Crystal record: Al2Ga4As3I3 (Cm)

Al2Ga4As3I3 was modelled from Ga2AsI (Cm; itself made from GaTe by substitution) by replacing 33.3% of the Ga by Al in an ordered pattern.

Structure relaxed by rVV10 in a DFT program.

Computing times, on virtual CPUs of a shared Intel Xeon (Granite Rapids) server
Method | k-points | One run
rVV10 | 8×8×3 | 2.7 min on 4 CPUs
One run is the wall time to compute the 12-atom cell from scratch, at fixed geometry with those k-points, plus any analysis of its bands, orbitals and charges, which differs between methods.

The formation energy's elemental references include the I2 molecule. The density of states is a broadened average over interpolated bands, and can be 20% or more from the value at the Fermi level itself. The geometry comes from the rVV10 functional, which tends to make lattice constants too large, by up to about 3%.

data_Al2Ga4As3I3
_symmetry_space_group_name_H-M 'Cm'
_symmetry_Int_Tables_number 8
_cell_length_a 16.219
_cell_length_b 4.073
_cell_length_c 11.034
_cell_angle_alpha 90
_cell_angle_beta 105.24
_cell_angle_gamma 90
loop_
_atom_site_label
_atom_site_fract_x
_atom_site_fract_y
_atom_site_fract_z
Ga1 0.1451 0 0.4033
Ga2 0.761 0 0.4598
Ga3 0.2879 0 0.2417
Al1 0.7702 0 0.6929
Al2 0.6014 0 0.1512
Ga4 0.4628 0 0.9589
As1 0.1565 0 0.0676
As2 0.8705 0 0.3384
As3 0.5465 0 0.3405
I1 0.8274 0 0.9548
I2 0.1481 0 0.6973
I3 0.4226 0 0.6938

Property | rVV10
Formation energy (eV/atom) | −0.298
Volume per atom (Å³) | 29.30
Density of states within 0.4 eV of E_F (states/eV per atom) | 0.18

It has no band gap in rVV10.